Relaxed structures: SnZn3S4

In SnZn3S4, every S atom was replaced by Se or Te. Each began in the structure of SnZn3S4, and the atoms and the lattice relaxed within its symmetry.

SnZn3S4 (P4/mmm), unstable to distortion according to a learned potential, relaxed in rev-vdW-DF2 (CP2K):
{"group": "P4/mmm", "cell": {"a": 3.799, "c": 10.441}, "sites": [["S", "1c", 0.5, 0.5, 0], ["S", "1d", 0.5, 0.5, 0.5], ["S", "2g", 0, 0, 0.266], ["Sn", "1a", 0, 0, 0], ["Zn", "1b", 0, 0, 0.5], ["Zn", "2h", 0.5, 0.5, 0.2644]]}

SnZn3Se4 (P4/mmm), unstable to distortion according to a learned potential, relaxed in rev-vdW-DF2 (CP2K):
{"group": "P4/mmm", "cell": {"a": 3.962, "c": 11.052}, "sites": [["Se", "1c", 0.5, 0.5, 0], ["Se", "1d", 0.5, 0.5, 0.5], ["Se", "2g", 0, 0, 0.2631], ["Sn", "1a", 0, 0, 0], ["Zn", "1b", 0, 0, 0.5], ["Zn", "2h", 0.5, 0.5, 0.2647]]}

SnZn3Te4 (P4/mmm), unstable to distortion according to a learned potential, relaxed in rev-vdW-DF2 (CP2K):
{"group": "P4/mmm", "cell": {"a": 4.26, "c": 11.788}, "sites": [["Sn", "1a", 0, 0, 0], ["Te", "1c", 0.5, 0.5, 0], ["Te", "1d", 0.5, 0.5, 0.5], ["Te", "2g", 0, 0, 0.2614], ["Zn", "1b", 0, 0, 0.5], ["Zn", "2h", 0.5, 0.5, 0.2577]]}

SnZn3Se4 (P4/mmm), held on the lattice of SnZn3S4, relaxed in PBE (VASP):
{"group": "P4/mmm", "cell": {"a": 3.794, "c": 10.437}, "sites": [["Se", "1c", 0.5, 0.5, 0], ["Se", "1d", 0.5, 0.5, 0.5], ["Se", "2g", 0, 0, 0.2608], ["Sn", "1a", 0, 0, 0], ["Zn", "1b", 0, 0, 0.5], ["Zn", "2h", 0.5, 0.5, 0.2587]]}

SnZn3Se4 (P4/mmm), held on the lattice of SnZn3S4, relaxed in rev-vdW-DF2 (CP2K):
{"group": "P4/mmm", "cell": {"a": 3.799, "c": 10.441}, "sites": [["Se", "1c", 0.5, 0.5, 0], ["Se", "1d", 0.5, 0.5, 0.5], ["Se", "2g", 0, 0, 0.2615], ["Sn", "1a", 0, 0, 0], ["Zn", "1b", 0, 0, 0.5], ["Zn", "2h", 0.5, 0.5, 0.2577]]}
